Magnetic moments of Hf6V8Fe8Si7 (Fm-3m)

The starting structure is that of Hf6Fe16Si7 (Fm-3m), with the Fe on one of its sites replaced by V.

Method
VASP relaxed the atoms and the lattice in PBE, with PBE PAW potentials (Si, V_pv, Fe_pv, Hf_pv), a 520 eV cutoff, Gaussian smearing of 0.1 eV and 4×4×4 k-points along the computed cell's own vectors. The spins are collinear and spin–orbit coupling is left out, so no moment has an orbital part. An atom's moment is the part within a sphere round it, so the atoms' moments needn't add up to the cell's. In a test, such moments on V to Ni lay typically 0.2 to 0.4 μB from measured ordered moments. In a test, a search of spin orders like the one below ended with antiparallel spins for three in four known antiferromagnets, and with parallel ones for seven in eight ferromagnets.

Computing times, on virtual CPUs of a shared Intel Xeon server
Method | k-points | Work | Runs | Total CPU time
PBE (VASP) | 4×4×4 | 1 cell of 29 atoms, relaxed | 8 | 8.2 h
A total includes any relaxation, mostly from another method's geometry, and further runs for band edges, spin states, other properties or references, whose cells and meshes can differ.

The PBE formation energy is against the pure elements, each relaxed by the same method, and has no fitted corrections. In a test on known compounds, such values lay typically 0.05 eV per atom from measured enthalpies, and over 0.18 in one case of ten. It doesn't show whether the crystal is stable against other compounds.

Results
Net spin moment of the 29-atom cell: PBE gives 0.00 μB
Formation energy: PBE gives −0.397 eV/atom
Volume: PBE gives 14.22 Å³ per atom

In PBE the state given has antiparallel spins that cancel, and no gap or one of under 0.1 eV. Its spins started with sizes of 3 μB on Fe. The crystal was first relaxed from a start with parallel spins, and two other patterns of signs were then tried at that geometry. The lower lay 8 meV per atom of Fe below the first state, so it was relaxed in its turn and is the one given. The first had parallel spins, with a net moment of 5.92 μB for this cell. So small a difference leaves the true order open. The relaxation kept the symmetry of the atoms and their starting spins. Any distortions of under 0.02 Å were then averaged out.

Structure
The crystal is cubic (Fm-3m). Its 29-atom cell in POSCAR format:
Hf6V8Fe8Si7
1.0
0 5.9077 5.9077
5.9077 0 5.9077
5.9077 5.9077 0
Si V Fe Hf
7 8 8 6
Direct
0 0 0.5
0 0.5 0
0 0 0
0.5 0 0.5
0 0.5 0.5
0.5 0 0
0.5 0.5 0
0.0133 0.3289 0.3289
0.3289 0.0133 0.3289
0.3289 0.3289 0.3289
0.6711 0.6711 0.9867
0.6711 0.6711 0.6711
0.6711 0.9867 0.6711
0.3289 0.3289 0.0133
0.9867 0.6711 0.6711
0.8779 0.8779 0.8779
0.1221 0.1221 0.6337
0.8779 0.8779 0.3663
0.8779 0.3663 0.8779
0.6337 0.1221 0.1221
0.1221 0.6337 0.1221
0.1221 0.1221 0.1221
0.3663 0.8779 0.8779
0.2727 0.7273 0.7273
0.7273 0.7273 0.2727
0.2727 0.2727 0.7273
0.7273 0.2727 0.2727
0.7273 0.2727 0.7273
0.2727 0.7273 0.2727

Spin moments in μB, in the same order of atoms:
PBE: 0.00 0.00 0.00 0.00 0.00 0.00 0.00 −0.57 −0.57 −0.57 0.57 0.57 0.57 −0.57 0.57 0.73 −0.73 0.73 0.73 −0.73 −0.73 −0.73 0.73 0.00 0.00 0.00 0.00 0.00 0.00